Relaxed structures: Ti4ZnInO2

In Ti4ZnInO2, one Ti atom in 16 (site 1 of 2) was replaced by Mn, Sn or Pb. All runs used one cell of 32 atoms, in which the atoms and the lattice relaxed.

Ti4ZnInO2 (P-6m2), relaxed in PBEsol:
{"group": "P-6m2", "cell": {"a": 3.019, "c": 13.511}, "sites": [["In", "1d", "1/3", "2/3", 0.5], ["O", "2i", "2/3", "1/3", 0.24], ["Ti", "2g", 0, 0, 0.3262], ["Ti", "2h", "1/3", "2/3", 0.1574], ["Zn", "1a", 0, 0, 0]]}

Ti4ZnInO2 (P-6m2), relaxed in HSE06:
{"group": "P-6m2", "cell": {"a": 3.006, "c": 13.773}, "sites": [["In", "1d", "1/3", "2/3", 0.5], ["O", "2i", "2/3", "1/3", 0.2404], ["Ti", "2g", 0, 0, 0.3279], ["Ti", "2h", "1/3", "2/3", 0.158], ["Zn", "1a", 0, 0, 0]]}

Mn substituting for Ti (site 1 of 2) in Ti4ZnInO2 (P-6m2), 1 in 16, spin-polarized, relaxed in r2SCAN:
{"group": "P3m1", "cell": {"a": 6.038, "c": 13.796}, "sites": [["In", "1c", "2/3", "1/3", 0.4992], ["In", "3d", 0.1682, 0.3364, 0.501], ["Mn", "1a", 0, 0, 0.3439], ["O", "1b", "1/3", "2/3", 0.2411], ["O", "1b", "1/3", "2/3", 0.7596], ["O", "3d", 0.3286, 0.1643, 0.2381], ["O", "3d", 0.3302, 0.1651, 0.7604], ["Ti", "1a", 0, 0, 0.6711], ["Ti", "1c", "2/3", "1/3", 0.1545], ["Ti", "1c", "2/3", "1/3", 0.8437], ["Ti", "3d", 0.1673, 0.3345, 0.8446], ["Ti", "3d", 0.1677, 0.3353, 0.1548], ["Ti", "3d", 0.5006, 0.0013, 0.6727], ["Ti", "3d", 0.502, 0.004, 0.3249], ["Zn", "1a", 0, 0, 0.9997], ["Zn", "3d", 0.5009, 0.0018, 0.9992]]}

Mn substituting for Ti (site 1 of 2) in Ti4ZnInO2 (P-6m2), 1 in 16, spin-polarized, relaxed in PBEsol:
{"group": "P3m1", "cell": {"a": 6.04, "c": 13.49}, "sites": [["In", "1c", "2/3", "1/3", 0.4987], ["In", "3d", 0.1674, 0.3347, 0.4997], ["Mn", "1a", 0, 0, 0.3417], ["O", "1b", "1/3", "2/3", 0.2416], ["O", "1b", "1/3", "2/3", 0.7595], ["O", "3d", 0.3315, 0.1657, 0.2392], ["O", "3d", 0.335, 0.1675, 0.7595], ["Ti", "1a", 0, 0, 0.6746], ["Ti", "1c", "2/3", "1/3", 0.1554], ["Ti", "1c", "2/3", "1/3", 0.8437], ["Ti", "3d", 0.1666, 0.3333, 0.842], ["Ti", "3d", 0.1672, 0.3344, 0.1581], ["Ti", "3d", 0.5, 0, 0.6734], ["Ti", "3d", 0.5015, 0.0031, 0.3233], ["Zn", "1a", 0, 0, 0], ["Zn", "3d", 0.0026, 0.5013, 0.9997]]}

Mn substituting for Ti (site 1 of 2) in Ti4ZnInO2 (P-6m2), 1 in 16, spin-polarized, relaxed in HSE06 (doubtful: the cells may be in different spin or electronic states, so their differences needn't come from the stated change):
{"group": "P3m1", "cell": {"a": 6.05, "c": 13.867}, "sites": [["In", "1c", "2/3", "1/3", 0.5028], ["In", "3d", 0.169, 0.338, 0.502], ["Mn", "1a", 0, 0, 0.3445], ["O", "1b", "1/3", "2/3", 0.243], ["O", "1b", "1/3", "2/3", 0.759], ["O", "3d", 0.3201, 0.16, 0.2375], ["O", "3d", 0.3367, 0.1683, 0.7595], ["Ti", "1a", 0, 0, 0.6692], ["Ti", "1c", "2/3", "1/3", 0.1592], ["Ti", "1c", "2/3", "1/3", 0.8444], ["Ti", "3d", 0.0028, 0.5014, 0.6737], ["Ti", "3d", 0.1665, 0.333, 0.842], ["Ti", "3d", 0.1684, 0.3367, 0.1544], ["Ti", "3d", 0.5041, 0.0081, 0.3247], ["Zn", "1a", 0, 0, 0.9986], ["Zn", "3d", 0.5013, 0.0026, 0.9993]]}

Sn substituting for Ti (site 1 of 2) in Ti4ZnInO2 (P-6m2), 1 in 16, relaxed in r2SCAN:
{"group": "P3m1", "cell": {"a": 6.1, "c": 13.9}, "sites": [["In", "1c", "2/3", "1/3", 0.4995], ["In", "3d", 0.1715, 0.343, 0.5131], ["O", "1b", "1/3", "2/3", 0.2372], ["O", "1b", "1/3", "2/3", 0.7645], ["O", "3d", 0.351, 0.1755, 0.7666], ["O", "3d", 0.3942, 0.1971, 0.2146], ["Sn", "1a", 0, 0, 0.3482], ["Ti", "1a", 0, 0, 0.6825], ["Ti", "1c", "2/3", "1/3", 0.1153], ["Ti", "1c", "2/3", "1/3", 0.8626], ["Ti", "3d", 0.1568, 0.3137, 0.1632], ["Ti", "3d", 0.1645, 0.329, 0.8428], ["Ti", "3d", 0.5016, 0.0032, 0.6783], ["Ti", "3d", 0.5071, 0.0142, 0.3203], ["Zn", "1a", 0, 0, 0.0011], ["Zn", "3d", 0.0477, 0.5238, 0.9974]]}

Sn substituting for Ti (site 1 of 2) in Ti4ZnInO2 (P-6m2), 1 in 16, relaxed in PBEsol:
{"group": "P3m1", "cell": {"a": 6.091, "c": 13.662}, "sites": [["In", "1c", "2/3", "1/3", 0.4989], ["In", "3d", 0.1721, 0.3442, 0.5127], ["O", "1b", "1/3", "2/3", 0.2389], ["O", "1b", "1/3", "2/3", 0.7626], ["O", "3d", 0.3448, 0.1724, 0.7655], ["O", "3d", 0.3943, 0.1971, 0.2176], ["Sn", "1a", 0, 0, 0.3465], ["Ti", "1a", 0, 0, 0.6821], ["Ti", "1c", "2/3", "1/3", 0.1173], ["Ti", "1c", "2/3", "1/3", 0.8567], ["Ti", "3d", 0.158, 0.316, 0.1639], ["Ti", "3d", 0.1652, 0.3304, 0.8414], ["Ti", "3d", 0.5021, 0.0043, 0.68], ["Ti", "3d", 0.5044, 0.0087, 0.3203], ["Zn", "1a", 0, 0, 0.0011], ["Zn", "3d", 0.0463, 0.5231, 0.9972]]}

Sn substituting for Ti (site 1 of 2) in Ti4ZnInO2 (P-6m2), 1 in 16, relaxed in HSE06:
{"group": "P3m1", "cell": {"a": 6.068, "c": 13.997}, "sites": [["In", "1c", "2/3", "1/3", 0.5001], ["In", "3d", 0.171, 0.3419, 0.5142], ["O", "1b", "1/3", "2/3", 0.2365], ["O", "1b", "1/3", "2/3", 0.7656], ["O", "3d", 0.359, 0.1795, 0.7659], ["O", "3d", 0.3944, 0.1972, 0.215], ["Sn", "1a", 0, 0, 0.3498], ["Ti", "1a", 0, 0, 0.686], ["Ti", "1c", "2/3", "1/3", 0.1178], ["Ti", "1c", "2/3", "1/3", 0.8619], ["Ti", "3d", 0.0002, 0.5001, 0.6778], ["Ti", "3d", 0.1566, 0.3132, 0.1653], ["Ti", "3d", 0.1632, 0.3263, 0.8395], ["Ti", "3d", 0.508, 0.016, 0.3199], ["Zn", "1a", 0, 0, 0.0011], ["Zn", "3d", 0.0411, 0.5205, 0.9961]]}

Pb substituting for Ti (site 1 of 2) in Ti4ZnInO2 (P-6m2), 1 in 16, relaxed in r2SCAN:
{"group": "P3m1", "cell": {"a": 6.104, "c": 13.971}, "sites": [["In", "1c", "2/3", "1/3", 0.4991], ["In", "3d", 0.1721, 0.3442, 0.5157], ["O", "1b", "1/3", "2/3", 0.2357], ["O", "1b", "1/3", "2/3", 0.765], ["O", "3d", 0.3506, 0.1753, 0.7674], ["O", "3d", 0.3919, 0.1959, 0.2141], ["Pb", "1a", 0, 0, 0.3486], ["Ti", "1a", 0, 0, 0.684], ["Ti", "1c", "2/3", "1/3", 0.1157], ["Ti", "1c", "2/3", "1/3", 0.8625], ["Ti", "3d", 0.1579, 0.3158, 0.1607], ["Ti", "3d", 0.1646, 0.3291, 0.8431], ["Ti", "3d", 0.5021, 0.0041, 0.6795], ["Ti", "3d", 0.5073, 0.0146, 0.3189], ["Zn", "1a", 0, 0, 0.0003], ["Zn", "3d", 0.0465, 0.5233, 0.9969]]}

Pb substituting for Ti (site 1 of 2) in Ti4ZnInO2 (P-6m2), 1 in 16, relaxed in PBEsol:
{"group": "P3m1", "cell": {"a": 6.098, "c": 13.724}, "sites": [["In", "1c", "2/3", "1/3", 0.4983], ["In", "3d", 0.1729, 0.3458, 0.5153], ["O", "1b", "1/3", "2/3", 0.2373], ["O", "1b", "1/3", "2/3", 0.7632], ["O", "3d", 0.3444, 0.1722, 0.7663], ["O", "3d", 0.3919, 0.196, 0.2171], ["Pb", "1a", 0, 0, 0.3477], ["Ti", "1a", 0, 0, 0.6835], ["Ti", "1c", "2/3", "1/3", 0.1178], ["Ti", "1c", "2/3", "1/3", 0.8566], ["Ti", "3d", 0.1592, 0.3184, 0.1615], ["Ti", "3d", 0.1653, 0.3305, 0.8417], ["Ti", "3d", 0.5025, 0.0051, 0.6812], ["Ti", "3d", 0.5042, 0.0084, 0.3187], ["Zn", "1a", 0, 0, 0.0002], ["Zn", "3d", 0.0451, 0.5225, 0.9967]]}

Pb substituting for Ti (site 1 of 2) in Ti4ZnInO2 (P-6m2), 1 in 16, relaxed in HSE06:
{"group": "P3m1", "cell": {"a": 6.07, "c": 14.08}, "sites": [["In", "1c", "2/3", "1/3", 0.4997], ["In", "3d", 0.1715, 0.343, 0.517], ["O", "1b", "1/3", "2/3", 0.2351], ["O", "1b", "1/3", "2/3", 0.7662], ["O", "3d", 0.3588, 0.1794, 0.7668], ["O", "3d", 0.3924, 0.1962, 0.2141], ["Pb", "1a", 0, 0, 0.3505], ["Ti", "1a", 0, 0, 0.6877], ["Ti", "1c", "2/3", "1/3", 0.1178], ["Ti", "1c", "2/3", "1/3", 0.862], ["Ti", "3d", 0.1575, 0.3151, 0.1629], ["Ti", "3d", 0.1632, 0.3265, 0.8399], ["Ti", "3d", 0.5003, 0.0005, 0.679], ["Ti", "3d", 0.5086, 0.0171, 0.3182], ["Zn", "1a", 0, 0, 0.0003], ["Zn", "3d", 0.0401, 0.52, 0.9957]]}
